Relaxed structures: Zr4GaAl

In Zr4GaAl, one Ga atom in 4 was replaced by Zn, Sn or Pb. All runs used one cell of 24 atoms, in which the atoms and the lattice relaxed.

Zr4GaAl (P4/mcc), relaxed in HSE06:
{"group": "P4/mcc", "cell": {"a": 6.765, "c": 5.412}, "sites": [["Al", "2c", 0.5, 0.5, 0.25], ["Ga", "2a", 0, 0, 0.25], ["Zr", "8m", 0.1502, 0.346, 0.5]]}

Zr4GaAl (P4/mcc), relaxed in HSEsol:
{"group": "P4/mcc", "cell": {"a": 6.701, "c": 5.386}, "sites": [["Al", "2c", 0.5, 0.5, 0.25], ["Ga", "2a", 0, 0, 0.25], ["Zr", "8m", 0.1494, 0.346, 0.5]]}

Zn substituting for Ga in Zr4GaAl (P4/mcc), 1 in 4, relaxed in r2SCAN:
{"group": "I422", "cell": {"a": 9.571, "c": 10.829}, "sites": [["Al", "4c", 0, 0.5, 0], ["Al", "4d", 0, 0.5, 0.25], ["Ga", "2b", 0, 0, 0.5], ["Ga", "4e", 0, 0, 0.2492], ["Zn", "2a", 0, 0, 0], ["Zr", "16k", 0.0974, 0.2482, 0.1256], ["Zr", "16k", 0.0977, 0.2476, 0.6254]]}

Zn substituting for Ga in Zr4GaAl (P4/mcc), 1 in 4, relaxed in PBEsol:
{"group": "I422", "cell": {"a": 9.508, "c": 10.618}, "sites": [["Al", "4c", 0, 0.5, 0], ["Al", "4d", 0, 0.5, 0.25], ["Ga", "2b", 0, 0, 0.5], ["Ga", "4e", 0, 0, 0.2483], ["Zn", "2a", 0, 0, 0], ["Zr", "16k", 0.0981, 0.2471, 0.6256], ["Zr", "16k", 0.0984, 0.248, 0.1252]]}

Zn substituting for Ga in Zr4GaAl (P4/mcc), 1 in 4, relaxed in HSE06:
{"group": "I422", "cell": {"a": 9.596, "c": 10.767}, "sites": [["Al", "4c", 0, 0.5, 0], ["Al", "4d", 0, 0.5, 0.25], ["Ga", "2b", 0, 0, 0.5], ["Ga", "4e", 0, 0, 0.2498], ["Zn", "2a", 0, 0, 0], ["Zr", "16k", 0.0983, 0.2478, 0.6259], ["Zr", "16k", 0.0987, 0.2493, 0.1258]]}

Sn substituting for Ga in Zr4GaAl (P4/mcc), 1 in 4, relaxed in r2SCAN:
{"group": "I422", "cell": {"a": 9.596, "c": 10.952}, "sites": [["Al", "4c", 0, 0.5, 0], ["Al", "4d", 0, 0.5, 0.25], ["Ga", "2b", 0, 0, 0.5], ["Ga", "4e", 0, 0, 0.2543], ["Sn", "2a", 0, 0, 0], ["Zr", "16k", 0.0962, 0.2482, 0.6256], ["Zr", "16k", 0.0996, 0.2519, 0.1293]]}

Sn substituting for Ga in Zr4GaAl (P4/mcc), 1 in 4, relaxed in PBEsol:
{"group": "I422", "cell": {"a": 9.476, "c": 10.891}, "sites": [["Al", "4c", 0, 0.5, 0], ["Al", "4d", 0, 0.5, 0.25], ["Ga", "2b", 0, 0, 0.5], ["Ga", "4e", 0, 0, 0.2541], ["Sn", "2a", 0, 0, 0], ["Zr", "16k", 0.0964, 0.2478, 0.6262], ["Zr", "16k", 0.1001, 0.2515, 0.1302]]}

Sn substituting for Ga in Zr4GaAl (P4/mcc), 1 in 4, relaxed in HSE06:
{"group": "I422", "cell": {"a": 9.608, "c": 10.891}, "sites": [["Al", "4c", 0, 0.5, 0], ["Al", "4d", 0, 0.5, 0.25], ["Ga", "2b", 0, 0, 0.5], ["Ga", "4e", 0, 0, 0.2544], ["Sn", "2a", 0, 0, 0], ["Zr", "16k", 0.0969, 0.2485, 0.6257], ["Zr", "16k", 0.0997, 0.2517, 0.1292]]}

Pb substituting for Ga in Zr4GaAl (P4/mcc), 1 in 4, relaxed in r2SCAN:
{"group": "I422", "cell": {"a": 9.602, "c": 10.994}, "sites": [["Al", "4c", 0, 0.5, 0], ["Al", "4d", 0, 0.5, 0.25], ["Ga", "2b", 0, 0, 0.5], ["Ga", "4e", 0, 0, 0.257], ["Pb", "2a", 0, 0, 0], ["Zr", "16k", 0.096, 0.2485, 0.6263], ["Zr", "16k", 0.0999, 0.2529, 0.1313]]}

Pb substituting for Ga in Zr4GaAl (P4/mcc), 1 in 4, relaxed in PBEsol:
{"group": "I422", "cell": {"a": 9.483, "c": 10.933}, "sites": [["Al", "4c", 0, 0.5, 0], ["Al", "4d", 0, 0.5, 0.25], ["Ga", "2b", 0, 0, 0.5], ["Ga", "4e", 0, 0, 0.2566], ["Pb", "2a", 0, 0, 0], ["Zr", "16k", 0.0962, 0.2481, 0.6267], ["Zr", "16k", 0.1005, 0.2526, 0.1321]]}

Pb substituting for Ga in Zr4GaAl (P4/mcc), 1 in 4, relaxed in HSE06:
{"group": "I422", "cell": {"a": 9.614, "c": 10.93}, "sites": [["Al", "4c", 0, 0.5, 0], ["Al", "4d", 0, 0.5, 0.25], ["Ga", "2b", 0, 0, 0.5], ["Ga", "4e", 0, 0, 0.2568], ["Pb", "2a", 0, 0, 0], ["Zr", "16k", 0.0966, 0.2487, 0.6265], ["Zr", "16k", 0.1001, 0.2528, 0.1311]]}

Pb substituting for Ga in Zr4GaAl (P4/mcc), 1 in 4, relaxed in HSEsol:
{"group": "I422", "cell": {"a": 9.515, "c": 10.889}, "sites": [["Al", "4c", 0, 0.5, 0], ["Al", "4d", 0, 0.5, 0.25], ["Ga", "2b", 0, 0, 0.5], ["Ga", "4e", 0, 0, 0.2566], ["Pb", "2a", 0, 0, 0], ["Zr", "16k", 0.0968, 0.2483, 0.6268], ["Zr", "16k", 0.1006, 0.2524, 0.1314]]}
